Relaxed structures: LuPt5As

In LuPt5As, a fraction x of the As atoms was replaced by P. Every composition used one cell of 14 atoms with 2 of these sites, and the atoms and the lattice relaxed.

Lu2Pt10AsP (I4/mmm), relaxed in PBEsol (VASP):
{"group": "I4/mmm", "cell": {"a": 5.673, "c": 14.006}, "sites": [["As", "2a", 0, 0, 0], ["Lu", "4d", 0, 0.5, 0.25], ["P", "2b", 0, 0, 0.5], ["Pt", "4e", 0, 0, 0.2482], ["Pt", "16m", 0.2462, 0.2462, 0.396]]}

LuPt5P (P4/mmm), relaxed in r2SCAN (VASP):
{"group": "P4/mmm", "cell": {"a": 4.002, "c": 7.03}, "sites": [["Lu", "1a", 0, 0, 0], ["P", "1d", 0.5, 0.5, 0.5], ["Pt", "1c", 0.5, 0.5, 0], ["Pt", "4i", 0, 0.5, 0.2972]]}

LuPt5P (P4/mmm), relaxed in PBEsol (VASP):
{"group": "P4/mmm", "cell": {"a": 3.979, "c": 6.972}, "sites": [["Lu", "1a", 0, 0, 0], ["P", "1d", 0.5, 0.5, 0.5], ["Pt", "1c", 0.5, 0.5, 0], ["Pt", "4i", 0, 0.5, 0.2967]]}
